Computed properties of HfSi5Mo2Ru4 (I4/mmm)

This crystal was modelled from Ti3MoRu2 (P4/mmm) by replacing 83.3% of the Ti by Si in an ordered pattern, then replacing Ti by Hf.

We optimised the atoms and lattice with plane-wave r2SCAN in our DFT code, keeping the symmetry. For comparison we relaxed it with the hybrid HSE06 (our DFT code) and PBEsol (our DFT code).

Computing times, on virtual CPUs of a shared AMD EPYC server
Method | k-points | One run
r2SCAN (our DFT code) | 8×8×8 | 79 s on 1 CPU
r2SCAN (VASP) | 8×8×8 | not given
PBEsol (our DFT code) | 8×8×8 | 49 s on 1 CPU
r2SCAN+SOC (our DFT code) | 8×8×8 | 92 s on 2 CPUs
HSE06 (our DFT code) | 8×8×8 | 42 s on 16 CPUs
One run is the wall time to compute the 12-atom cell from scratch, at fixed geometry with those k-points, plus any analysis of its bands, orbitals and charges, which differs between methods.

HSE06 tends to make a metal's bands too wide and its moments too large, so a GGA is often nearer to measurement. The density of states is a broadened average over interpolated bands, and can be 20% or more from the value at the Fermi level itself.

The crystal is tetragonal (I4/mmm). Its primitive cell in extended XYZ format, in Å:
12
Lattice="-2.9792 2.9792 0 -2.9792 -2.9792 0 2.9792 0 9.1667" pbc="T T T"
Si 0 0 0
Si 0 0 3.011
Si -2.979 0 3.032
Si 0 0 6.135
Si -2.979 0 6.156
Hf -2.979 0 0
Mo -1.49 -1.49 4.583
Mo -1.49 1.49 4.583
Ru -1.49 -1.49 1.626
Ru -1.49 1.49 1.626
Ru -1.49 -1.49 7.541
Ru -1.49 1.49 7.541

Property | Method and value
Formation energy (eV/atom) | r2SCAN gives −0.505, HSE06 gives −0.603, PBEsol gives −0.564
Volume per atom (Å³) | r2SCAN gives 13.56, HSE06 gives 13.42, PBEsol gives 13.45
Bulk modulus (GPa) | PBEsol gives 251
Density of states within 0.4 eV of E_F (states/eV per atom) | r2SCAN gives 0.48, HSE06 gives 0.39, PBEsol gives 0.51
Shear modulus (GPa) | PBEsol gives 98
Debye temperature from elasticity (K) | PBEsol gives 452

It has no band gap in r2SCAN, and the states at the Fermi level are mainly Mo d and Ru d. It has none in HSE06 either.

At 0 K, PBEsol finds no imaginary vibration at the zone centre.